Orthorhombic Mg3YLu2Pd2Au from first principles

This crystal was built from Mg3Y3Ir2Au (P-62m) by replacing 66.7% of the Y by Lu in an ordered pattern, then replacing Ir by Pd.

How was it computed?
r2SCAN: meta-GGA DFT (VASP), gave the structure
HSE06: hybrid DFT (VASP), at the r2SCAN geometry
PBEsol: plane-wave DFT (VASP), relaxed for itself
PET-OMat-S: machine-learned potential, relaxed for itself

Computing times, on virtual CPUs of a shared Intel Xeon server
Method | k-points | One run
r2SCAN (VASP) | 5×5×8 | not given
r2SCAN (GPAW) | 5×5×8 | 9.6 min on 8 CPUs
PBEsol (VASP) | 5×5×8 | not given
MS2 (GPAW) | 5×5×8 | 6.8 min on 8 CPUs
TM (VASP) | 5×5×8 | not given
HSE06 (VASP) | 6×6×8 | not given
PET-OMat-S | n/a | under 1 s on 1 CPU
One run is the wall time to compute the 9-atom cell from scratch, at fixed geometry with those k-points, plus any analysis of its bands, orbitals and charges, which differs between methods. HSE06 (VASP) takes its exact exchange from every second k-point along each axis.

HSE06 tends to make a metal's bands too wide and its moments too large, so a GGA is often nearer to measurement. The density of states is a broadened average over interpolated bands, and can be 20% or more from the value at the Fermi level itself.

Where are the atoms?
The crystal is orthorhombic (Amm2). Its primitive cell in fractional coordinates:
a, b, c = 7.441, 7.35, 4.023 Å; α, β, γ = 90°, 90°, 119.59°
Mg 0 0.25 0.5
Mg 0.2513 0.0013 0.5
Mg 0.7487 0.75 0.5
Y 0 0.586 0
Lu 0.5882 0.0009 0
Lu 0.4118 0.4127 0
Pd 0.6596 0.3278 0.5
Pd 0.3404 0.6682 0.5
Au 0 0.0032 0

What is known of its stability?
At 0 K, PET-OMat-S finds no imaginary vibration in a supercell of 18 atoms.

What does the calculation predict?
Property | Method and value
Formation energy (eV/atom) | r2SCAN gives −0.701, PBEsol gives −0.653, PET-OMat-S gives −0.683
Volume per atom (Å³) | r2SCAN gives 21.25, PBEsol gives 20.78, PET-OMat-S gives 21.60
Bulk modulus (GPa) | PET-OMat-S gives 71
Density of states at E_F (states/eV per atom) | r2SCAN gives 0.73, HSE06 gives 0.58, PBEsol gives 0.76

It has no band gap in r2SCAN. It has none in HSE06 either.